Mn2SeTe (P-6m2)

The starting structure is that of CrTe (P6_3/mmc), with Cr replaced by Mn and half of the Te replaced by Se in one ordered arrangement.

How was it computed?
PBE: plane-wave DFT (GPAW), gave the structure
PET-OMat-S: machine-learned potential, relaxed for itself

Computing times, on virtual CPUs of a shared server
Method | k-points | One run
PBE (GPAW) | 11×11×6 | 1.7 min on 2 CPUs
TPSS (VASP) | 11×11×6 | not given
PET-OMat-S | n/a | under 1 s on 1 CPU
One run is the wall time to compute the 4-atom cell from scratch, at fixed geometry with those k-points, plus any analysis of its bands, orbitals and charges, which differs between methods.

The density of states is a broadened average over interpolated bands, and can be 20% or more from the value at the Fermi level itself. The orbitals' densities at the program's own Fermi level add up to more than the PBE density of states. Two such values in three are over 10% too low, and some by half. The formation energy's elemental references include antiferromagnetic fcc Mn. Bulk Mn2SeTe was computed with one antiparallel order, which can lower its symmetry. At its relaxed geometry under PBE, the parallel order ends about 200 meV per magnetic atom higher, and no other order was tried.

Where are the atoms?
The crystal is hexagonal (P-6m2). Its primitive cell in POSCAR format:
Mn2SeTe
1.0
-1.9608 -3.3962 0
3.9216 0 0
0 0 6.3389
Mn Se Te
2 1 1
Direct
0 0 0.7324
0 0 0.2676
0.3333 0.6667 0.5
0.6667 0.3333 0

What is known of its stability?
At 0 K, PET-OMat-S finds no imaginary vibration in a supercell of 32 atoms.

What does the calculation predict?
Formation energy (eV/atom): PBE gives −0.245, PET-OMat-S gives −0.222
Volume per atom (Å³): PBE gives 21.11, PET-OMat-S gives 21.21
Bulk modulus (GPa): PET-OMat-S gives 31
Density of states at E_F (states/eV per atom): PBE gives 0.09

It has no band gap in PBE, and the states at the Fermi level are mainly Mn d. In VASP, PBE gives a formation energy of −0.293 eV/atom.